Relaxed structures: SrNiCu2

Superlattices of SrNiCu2 and SrNiAu2 were built with (11-20) interfaces. Each has n planes of Cu and then n of Au, and n was varied. Each stands free: its atoms and lattice relaxed, so the two kinds of layer share one in-plane lattice. The two pure crystals are given unstrained, in the same structure.

SrNiCu2 (R3m), relaxed in PBEsol (Quantum ESPRESSO):
{"group": "R3m", "cell": {"a": 4.113, "c": 15.173}, "sites": [["Cu", "3a", 0, 0, 0.1879], ["Cu", "3a", 0, 0, 0.4966], ["Ni", "3a", 0, 0, 0.813], ["Sr", "3a", 0, 0, 0.9999]]}

SrNiCuAu (Pm), 1 + 1 superlattice, relaxed in PBEsol (Quantum ESPRESSO):
{"group": "Pm", "cell": {"a": 5.654, "b": 4.253, "c": 7.149, "beta": 109.09}, "sites": [["Au", "1a", 0.4024, 0, 0.8129], ["Au", "1a", 0.9751, 0, 0.5007], ["Cu", "1b", 0.494, 0.5, 0.015], ["Cu", "1b", 0.865, 0.5, 0.3004], ["Ni", "1a", 0.6212, 0, 0.1842], ["Ni", "1b", 0.1333, 0.5, 0.693], ["Sr", "1a", 0, 0, 0.0013], ["Sr", "1b", 0.4986, 0.5, 0.4977]]}

SrNiCuAu (Pc), 2 + 2 superlattice, relaxed in PBEsol (Quantum ESPRESSO):
{"group": "Pc", "cell": {"a": 5.664, "b": 8.553, "c": 7.469, "beta": 116.2}, "sites": [["Au", "2a", 0.4471, 0.367, 0.986], ["Au", "2a", 0.6005, 0.365, 0.6951], ["Cu", "2a", 0.4899, 0.1166, 0.4929], ["Cu", "2a", 0.5615, 0.1187, 0.1913], ["Ni", "2a", 0.44, 0.1152, 0.8088], ["Ni", "2a", 0.4406, 0.3647, 0.3171], ["Sr", "2a", 0.0001, 0.1204, 0.0048], ["Sr", "2a", 0.0049, 0.3758, 0.4988]]}

SrNiAu2 (R3m), relaxed in PBEsol (Quantum ESPRESSO):
{"group": "R3m", "cell": {"a": 4.444, "c": 15.275}, "sites": [["Au", "3a", 0, 0, 0.521], ["Au", "3a", 0, 0, 0.7996], ["Ni", "3a", 0, 0, 0.1845], ["Sr", "3a", 0, 0, 0.9975]]}
